Magnetic moments of KCdVF7 (Cmcm)

The starting structure is that of RbCdZrF7 (Cmcm), with Zr replaced by V, and Rb replaced by K.

Method
VASP relaxed the atoms and the lattice in PBE+U, with PBE PAW potentials (F, K_sv, V_pv, Cd), a 520 eV cutoff, Gaussian smearing of 0.05 eV, U = 3.25 eV on V d and 4×4×3 k-points along the computed cell's own vectors. r2SCAN was run once at that geometry, with no U, from the same starting spins. The spins are collinear and spin–orbit coupling is left out, so no moment has an orbital part. An atom's moment is the part within a sphere round it, so the atoms' moments needn't add up to the cell's. In a test, such moments on V to Ni lay typically 0.2 to 0.4 μB from measured ordered moments. In a test, a search of spin orders like the one below ended with antiparallel spins for three in four known antiferromagnets, and with parallel ones for seven in eight ferromagnets.

Computing times, on virtual CPUs of a shared server
Method | k-points | Work | Runs | Total CPU time
PBE+U (VASP) | 4×4×3 | 1 cell of 20 atoms, relaxed | 4 | 77 min
r2SCAN (VASP) | 4×4×3 | 1 cell of 20 atoms, fixed geometry | 1 | 62 min
A total includes any relaxation, mostly from another method's geometry, and further runs for band edges, spin states, other properties or references, whose cells and meshes can differ.

A machine-learned potential finds that the relaxed structure, once disturbed, distorts and gains about 6 meV per atom or more. The PBE+U formation energy is against the pure elements, each relaxed by the same method but with no U on V. It includes the fitted corrections of Wang et al. (2021) that the Materials Project uses: −0.462 eV for each F and −1.700 eV for each V. In a test on known compounds, such values lay typically 0.05 eV per atom from measured enthalpies, and over 0.18 in one case of ten. It doesn't show whether the crystal is stable against other compounds.

Results
Property | Method and value
Net spin moment of the 20-atom cell | PBE+U gives 2.00 μB, r2SCAN gives 2.01 μB
Formation energy | PBE+U gives −2.898 eV/atom
Volume | PBE+U gives 15.18 Å³ per atom

In PBE+U the state given has parallel spins, and a gap at the computed k-points. Its spins started with sizes of 3 μB on V. The crystal was first relaxed from a start with parallel spins, and one other pattern of signs was then tried at that geometry. The first state is the one given. The other had antiparallel spins that cancel, and lay within 1 meV per atom of V of it, above or below. So small a difference leaves the true order open. The relaxation kept the symmetry of the atoms and their starting spins. Any distortions of under 0.02 Å were then averaged out.

Structure
The crystal is orthorhombic (Cmcm). Its 20-atom cell in fractional coordinates:
a, b, c = 6.354, 6.354, 8.356 Å; α, β, γ = 90°, 90°, 115.86°
F 0.7992 0.2008 0.0234
F 0.1504 0.427 0.25
F 0.573 0.8496 0.25
F 0.5144 0.8244 0.75
F 0.1756 0.4856 0.75
F 0.7992 0.2008 0.4766
F 0.427 0.1504 0.75
F 0.8244 0.5144 0.25
F 0.4856 0.1756 0.25
F 0.9812 0.0188 0.25
F 0.2008 0.7992 0.5234
F 0.2008 0.7992 0.9766
F 0.0188 0.9812 0.75
F 0.8496 0.573 0.75
K 0.5 0.5 0.5
K 0.5 0.5 0
V 0.8066 0.1934 0.25
V 0.1934 0.8066 0.75
Cd 0.8049 0.1951 0.75
Cd 0.1951 0.8049 0.25

Spin moments in μB, in the same order of atoms:
PBE+U: 0.01 0.00 0.00 −0.02 −0.02 0.01 0.00 −0.02 −0.02 −0.02 0.01 0.01 −0.02 0.00 0.00 0.00 1.01 1.01 0.00 0.00
r2SCAN: 0.01 0.00 0.00 −0.02 −0.02 0.01 0.00 −0.02 −0.02 −0.03 0.01 0.01 −0.03 0.00 0.00 0.00 1.00 1.00 0.00 0.00